Relaxed structures: Ca4Te3Se

In Ca4Te3Se, one Se atom in 4 was replaced by S, Cl or Sb. All runs used one cell of 32 atoms, in which the atoms and the lattice relaxed.

S substituting for Se in Ca4Te3Se (Pm-3m), 1 in 4, relaxed in PBEsol (VASP):
{"group": "Im-3m", "cell": {"a": 12.39}, "sites": [["Ca", "8c", 0.25, 0.25, 0.25], ["Ca", "12d", 0, 0.25, 0.5], ["Ca", "12e", 0, 0, 0.2447], ["S", "2a", 0, 0, 0], ["Se", "6b", 0, 0, 0.5], ["Te", "24h", 0, 0.2497, 0.2497]]}

Cl substituting for Se in Ca4Te3Se (Pm-3m), 1 in 4, relaxed in PBEsol (VASP):
{"group": "Im-3m", "cell": {"a": 12.4}, "sites": [["Ca", "8c", 0.25, 0.25, 0.25], ["Ca", "12d", 0, 0.25, 0.5], ["Ca", "12e", 0, 0, 0.2622], ["Cl", "2a", 0, 0, 0], ["Se", "6b", 0, 0, 0.5], ["Te", "24h", 0, 0.249, 0.249]]}

Sb substituting for Se in Ca4Te3Se (Pm-3m), 1 in 4, spin-polarized, relaxed in PBEsol (VASP):
{"group": "Im-3m", "cell": {"a": 12.458}, "sites": [["Ca", "8c", 0.25, 0.25, 0.25], ["Ca", "12d", 0, 0.25, 0.5], ["Ca", "12e", 0, 0, 0.2586], ["Sb", "2a", 0, 0, 0], ["Se", "6b", 0, 0, 0.5], ["Te", "24h", 0, 0.2506, 0.2506]]}
